Relaxed structures: SnGe5Te6

In SnGe5Te6, one Ge atom in 10 (site 3 of 3) was replaced by C, Al or Sb. All runs used one cell of 24 atoms, in which the atoms and the lattice relaxed.

SnGe5Te6 (Pm), relaxed in r2SCAN:
{"group": "Pm", "cell": {"a": 4.464, "b": 12.715, "c": 6.174, "beta": 94.47}, "sites": [["Ge", "1a", 0.9767, 0, 0.0103], ["Ge", "2c", 0.4825, 0.1621, 0.5098], ["Ge", "2c", 0.9793, 0.3302, 0.0119], ["Sn", "1b", 0.5053, 0.5, 0.4957], ["Te", "1a", 0.0547, 0, 0.4696], ["Te", "1b", 0.5691, 0.5, 0.9821], ["Te", "2c", 0.0548, 0.3242, 0.4681], ["Te", "2c", 0.5565, 0.1654, 0.9684]]}

C substituting for Ge (site 3 of 3) in SnGe5Te6 (Pm), 1 in 10, relaxed in r2SCAN:
24
Lattice="-3.948 0 -6.0482 4.9647 0 -6.1728 0 -12.5447 0" pbc="T T T"
Sn 2.94 -6.272 -9.157
Ge -1.389 -10.599 -9.095
Ge -1.389 -1.945 -9.095
Te 0.462 -8.509 -8.994
Te 0.462 -4.035 -8.994
Te 0.607 0 -8.642
C 1.037 0 -6.374
Ge 0.565 -8.508 -6.201
Ge 0.565 -4.036 -6.201
Ge -3.866 -8.443 -6.128
Ge -3.866 -4.102 -6.128
Ge -3.838 0 -6.142
Te 2.375 -10.734 -5.987
Te -2.061 -6.272 -5.954
Te 2.352 -6.272 -6.022
Te 2.375 -1.811 -5.987
Te -1.962 -10.467 -5.92
Te -1.962 -2.078 -5.92
Ge -1.9 -10.503 -3.096
Sn 2.423 -6.272 -3.077
Ge -1.9 -2.042 -3.096
Te -0.005 -8.48 -2.876
Te -0.005 -4.065 -2.876
Te -0.021 0 -2.869

C substituting for Ge (site 3 of 3) in SnGe5Te6 (Pm), 1 in 10, relaxed in PBEsol:
24
Lattice="-3.9422 0 -6.026 4.6291 0 -5.9358 0 -12.4741 0" pbc="T T T"
Ge -1.636 -10.528 -8.939
Te 0.295 -8.471 -8.851
Sn 2.602 -6.237 -8.902
Te 0.295 -4.003 -8.851
Ge -1.636 -1.946 -8.939
Te 0.4 0 -8.473
C 0.852 0 -6.241
Ge -3.883 0 -6.076
Ge 0.342 -8.421 -6.019
Ge 0.342 -4.053 -6.019
Te -1.982 -10.419 -5.873
Te -2.086 -6.237 -5.911
Te 2.186 -6.237 -5.87
Te -1.982 -2.055 -5.873
Te 2.161 -10.658 -5.848
Te 2.161 -1.816 -5.848
Ge -1.968 -10.443 -3.043
Ge -1.968 -2.031 -3.043
Te -0.014 -8.461 -2.864
Sn 2.263 -6.237 -2.943
Te -0.014 -4.013 -2.864
Te -0.045 0 -2.832
Ge 0.026 -8.423 -0.033
Ge 0.026 -4.051 -0.033

Al substituting for Ge (site 3 of 3) in SnGe5Te6 (Pm), 1 in 10, relaxed in r2SCAN:
24
Lattice="-4.0008 0 -6.1412 4.8723 0 -6.1633 0 -12.6594 0" pbc="T T T"
Ge -1.514 -10.601 -9.283
Ge -1.514 -2.059 -9.283
Sn 2.825 -6.33 -9.214
Te 0.416 -8.568 -9.038
Te 0.416 -4.092 -9.038
Te 0.36 0 -8.98
Ge -3.904 -8.472 -6.217
Ge 0.542 -8.483 -6.234
Ge -3.904 -4.188 -6.217
Ge 0.542 -4.177 -6.234
Ge -3.881 0 -6.219
Al 0.401 0 -6.186
Te 2.424 -6.33 -6.065
Te -1.95 -10.633 -5.952
Te -2.101 -6.33 -6.048
Te -1.95 -2.026 -5.952
Te 2.311 -10.621 -5.937
Te 2.311 -2.038 -5.937
Ge -1.912 -10.613 -3.137
Sn 2.422 -6.33 -3.068
Ge -1.912 -2.046 -3.137
Te -0.029 -8.543 -2.872
Te -0.029 -4.116 -2.872
Te -0.005 0 -2.936

Al substituting for Ge (site 3 of 3) in SnGe5Te6 (Pm), 1 in 10, relaxed in PBEsol:
24
Lattice="-3.9987 0 -6.0966 4.5549 0 -5.9134 0 -12.579 0" pbc="T T T"
Te 0.248 -8.529 -8.873
Sn 2.509 -6.289 -8.925
Te 0.248 -4.05 -8.873
Te 0.221 0 -8.822
Ge -3.967 -8.426 -6.11
Ge -3.967 -4.153 -6.11
Ge 0.32 -8.434 -6.031
Te -2.098 -6.289 -5.971
Ge 0.32 -4.145 -6.031
Al 0.231 0 -5.993
Te -1.999 -10.556 -5.901
Te 2.225 -6.289 -5.88
Te -1.999 -2.023 -5.901
Te 2.177 -10.542 -5.809
Te 2.177 -2.037 -5.809
Ge -2 -10.547 -3.072
Ge -2 -2.032 -3.072
Ge 2.274 -10.538 -2.989
Ge 2.274 -2.041 -2.989
Sn 2.234 -6.289 -2.918
Te -0.04 0 -2.921
Te -0.035 -8.519 -2.849
Te -0.035 -4.06 -2.849
Ge 0.019 0 -0.032

Sb substituting for Ge (site 3 of 3) in SnGe5Te6 (Pm), 1 in 10, relaxed in r2SCAN:
24
Lattice="-4.0218 0 -6.1988 4.8908 0 -6.2151 0 -12.7504 0" pbc="T T T"
Ge -1.459 -10.674 -9.397
Ge -1.459 -2.077 -9.397
Te 0.439 0 -9.4
Sn 2.865 -6.375 -9.284
Te 0.411 -8.606 -9.092
Te 0.411 -4.144 -9.092
Ge -3.949 -8.529 -6.28
Ge 0.487 -8.489 -6.278
Ge 0.487 -4.261 -6.278
Ge -3.949 -4.221 -6.28
Sb 0.471 0 -6.173
Te -2.11 -6.375 -6.08
Te 2.345 -6.375 -6.092
Ge -3.968 0 -6.15
Te -2.083 -10.634 -5.97
Te 2.43 -10.534 -5.992
Te 2.43 -2.216 -5.992
Te -2.083 -2.116 -5.97
Ge -1.913 -10.694 -3.168
Ge -1.913 -2.057 -3.168
Sn 2.419 -6.375 -3.077
Te -0.009 0 -2.98
Te -0.026 -8.616 -2.888
Te -0.026 -4.134 -2.888

Sb substituting for Ge (site 3 of 3) in SnGe5Te6 (Pm), 1 in 10, relaxed in PBEsol:
24
Lattice="-4.0072 0 -6.1399 4.5475 0 -5.945 0 -12.6766 0" pbc="T T T"
Ge 0.536 0 -12.038
Te 0.233 0 -9.062
Sn 2.519 -6.338 -8.979
Te 0.239 -8.586 -8.917
Te 0.239 -4.09 -8.917
Ge 0.256 -8.464 -6.054
Ge 0.256 -4.213 -6.054
Te -2.089 -10.547 -5.951
Te -2.076 -6.338 -6.008
Te -2.089 -2.13 -5.951
Sb 0.249 0 -6.004
Te 2.279 -10.497 -5.855
Te 2.174 -6.338 -5.914
Te 2.279 -2.179 -5.855
Ge -1.99 -10.617 -3.089
Ge -1.99 -2.059 -3.089
Ge 2.289 -10.607 -2.995
Ge 2.289 -2.07 -2.995
Te -0.033 -8.584 -2.877
Sn 2.248 -6.338 -2.938
Te -0.033 -4.093 -2.877
Te -0.04 0 -2.862
Ge -0.009 -8.447 -0.019
Ge -0.009 -4.229 -0.019
